Relaxed structures: AuCl3

Hydrostatic pressure was applied to AuCl3. The atoms and the lattice relaxed at each pressure.

AuCl3 (P21/c), at 0.5 GPa, relaxed in r2SCAN+D3(BJ) (VASP):
{"group": "P2_1/c", "cell": {"a": 6.368, "b": 10.886, "c": 6.216, "beta": 111.8}, "sites": [["Au", "4e", 0.027, 0.5886, 0.7397], ["Cl", "4e", 0.2196, 0.1616, 0.6062], ["Cl", "4e", 0.267, 0.504, 0.5687], ["Cl", "4e", 0.3188, 0.6717, 0.0345]]}

AuCl3 (P21/c), at 0.5 GPa, relaxed in rev-vdW-DF2 (Quantum ESPRESSO):
{"group": "P2_1/c", "cell": {"a": 6.371, "b": 10.924, "c": 6.37, "beta": 113.55}, "sites": [["Au", "4e", 0.0376, 0.5887, 0.7406], ["Cl", "4e", 0.2053, 0.1595, 0.6017], ["Cl", "4e", 0.2698, 0.5069, 0.5625], ["Cl", "4e", 0.3425, 0.675, 0.0304]]}

AuCl3 (P21/c), at 0.5 GPa, relaxed in HSE06+D3 (VASP):
{"group": "P2_1/c", "cell": {"a": 6.574, "b": 10.993, "c": 6.573, "beta": 114.68}, "sites": [["Au", "4e", 0.0453, 0.5865, 0.7331], ["Cl", "4e", 0.1773, 0.1593, 0.6123], ["Cl", "4e", 0.2591, 0.5057, 0.5573], ["Cl", "4e", 0.3454, 0.6697, 0.0082]]}

AuCl3 (P21/c), at 1 GPa, relaxed in r2SCAN+D3(BJ) (VASP):
{"group": "P2_1/c", "cell": {"a": 6.3, "b": 10.797, "c": 6.147, "beta": 111.31}, "sites": [["Au", "4e", 0.0237, 0.589, 0.7413], ["Cl", "4e", 0.2278, 0.1622, 0.6042], ["Cl", "4e", 0.2693, 0.5035, 0.5713], ["Cl", "4e", 0.3146, 0.6722, 0.0407]]}

AuCl3 (P21/c), at 1 GPa, relaxed in rev-vdW-DF2 (Quantum ESPRESSO):
{"group": "P2_1/c", "cell": {"a": 6.277, "b": 10.875, "c": 6.204, "beta": 111.96}, "sites": [["Au", "4e", 0.0265, 0.5894, 0.7425], ["Cl", "4e", 0.2274, 0.161, 0.6012], ["Cl", "4e", 0.2727, 0.505, 0.57], ["Cl", "4e", 0.3238, 0.6748, 0.0421]]}

AuCl3 (P21/c), at 1 GPa, relaxed in HSE06+D3 (VASP):
{"group": "P2_1/c", "cell": {"a": 6.467, "b": 10.842, "c": 6.496, "beta": 114.59}, "sites": [["Au", "4e", 0.0455, 0.5872, 0.7357], ["Cl", "4e", 0.181, 0.1599, 0.6073], ["Cl", "4e", 0.2627, 0.5066, 0.5571], ["Cl", "4e", 0.3495, 0.6714, 0.0146]]}

AuCl3 (P21/c), at 1.5 GPa, relaxed in r2SCAN+D3(BJ) (VASP):
{"group": "P2_1/c", "cell": {"a": 6.234, "b": 10.725, "c": 6.075, "beta": 110.57}, "sites": [["Au", "4e", 0.0186, 0.5894, 0.7425], ["Cl", "4e", 0.2389, 0.163, 0.6039], ["Cl", "4e", 0.2712, 0.5025, 0.575], ["Cl", "4e", 0.3063, 0.6723, 0.0469]]}

AuCl3 (P21/c), at 1.5 GPa, relaxed in rev-vdW-DF2 (Quantum ESPRESSO):
{"group": "P2_1/c", "cell": {"a": 6.206, "b": 10.796, "c": 6.128, "beta": 111.0}, "sites": [["Au", "4e", 0.0201, 0.5898, 0.7435], ["Cl", "4e", 0.2407, 0.1619, 0.601], ["Cl", "4e", 0.2747, 0.5035, 0.5744], ["Cl", "4e", 0.3134, 0.6747, 0.0485]]}

AuCl3 (P21/c), at 1.5 GPa, relaxed in HSE06+D3 (VASP):
{"group": "P2_1/c", "cell": {"a": 6.397, "b": 10.73, "c": 6.423, "beta": 114.33}, "sites": [["Au", "4e", 0.0444, 0.5877, 0.7378], ["Cl", "4e", 0.1857, 0.1605, 0.6037], ["Cl", "4e", 0.2651, 0.5069, 0.5577], ["Cl", "4e", 0.3497, 0.6722, 0.0205]]}
